Relaxed structures: GaSe

In GaSe, one Se atom in 14 (site 2 of 2) was replaced by Rh or Re. All runs used one cell of 28 atoms, in which the atoms and the lattice relaxed.

Rh substituting for Se (site 2 of 2) in GaSe (R3m), 1 in 14, relaxed in r2SCAN+rVV10:
{"group": "R3", "cell": {"a": 9.955, "c": 22.807}, "sites": [["Ga", "3a", 0, 0, 0.7062], ["Ga", "3a", 0, 0, 0.8125], ["Ga", "9b", 0.0486, 0.2379, 0.3737], ["Ga", "9b", 0.0503, 0.2381, 0.4799], ["Ga", "9b", 0.1456, 0.7104, 0.7098], ["Ga", "9b", 0.1687, 0.7042, 0.8181], ["Rh", "3a", 0, 0, 0.216], ["Se", "3a", 0, 0, 0.988], ["Se", "9b", 0.0503, 0.2405, 0.8592], ["Se", "9b", 0.0516, 0.2413, 0.6588], ["Se", "9b", 0.1437, 0.7173, 0.1945], ["Se", "9b", 0.1453, 0.7146, 0.9892]]}

Rh substituting for Se (site 2 of 2) in GaSe (R3m), 1 in 14, relaxed in rVV10:
{"group": "R3", "cell": {"a": 10.204, "c": 22.944}, "sites": [["Ga", "3a", 0, 0, 0.1874], ["Ga", "3a", 0, 0, 0.2949], ["Ga", "9b", 0.0384, 0.8342, 0.8469], ["Ga", "9b", 0.0443, 0.812, 0.9572], ["Ga", "9b", 0.144, 0.4287, 0.2941], ["Ga", "9b", 0.1454, 0.4284, 0.1864], ["Rh", "3a", 0, 0, 0.7825], ["Se", "3a", 0, 0, 0.0128], ["Se", "9b", 0.0477, 0.8127, 0.6792], ["Se", "9b", 0.0502, 0.8111, 0.4708], ["Se", "9b", 0.143, 0.4277, 0.8058], ["Se", "9b", 0.1437, 0.4256, 0.0095]]}

Re substituting for Se (site 2 of 2) in GaSe (R3m), 1 in 14, spin-polarized, relaxed in r2SCAN+rVV10:
{"group": "R3", "cell": {"a": 9.939, "c": 22.827}, "sites": [["Ga", "3a", 0, 0, 0.1891], ["Ga", "3a", 0, 0, 0.2938], ["Ga", "9b", 0.0366, 0.8319, 0.8478], ["Ga", "9b", 0.0461, 0.8175, 0.9568], ["Ga", "9b", 0.1428, 0.4274, 0.2933], ["Ga", "9b", 0.1451, 0.4283, 0.1877], ["Re", "3a", 0, 0, 0.7712], ["Se", "3a", 0, 0, 0.014], ["Se", "9b", 0.0469, 0.8149, 0.6795], ["Se", "9b", 0.0501, 0.8117, 0.4718], ["Se", "9b", 0.1432, 0.4263, 0.8074], ["Se", "9b", 0.1441, 0.4243, 0.0088]]}

Re substituting for Se (site 2 of 2) in GaSe (R3m), 1 in 14, spin-polarized, relaxed in rVV10:
{"group": "R3", "cell": {"a": 10.225, "c": 22.825}, "sites": [["Ga", "3a", 0, 0, 0.1897], ["Ga", "3a", 0, 0, 0.2962], ["Ga", "9b", 0.0373, 0.8338, 0.8429], ["Ga", "9b", 0.0502, 0.8218, 0.9552], ["Ga", "9b", 0.1428, 0.4274, 0.2956], ["Ga", "9b", 0.145, 0.4284, 0.1878], ["Re", "3a", 0, 0, 0.7656], ["Se", "3a", 0, 0, 0.015], ["Se", "9b", 0.0462, 0.8169, 0.6833], ["Se", "9b", 0.0491, 0.8132, 0.4712], ["Se", "9b", 0.1428, 0.4295, 0.8065], ["Se", "9b", 0.1444, 0.4237, 0.0111]]}
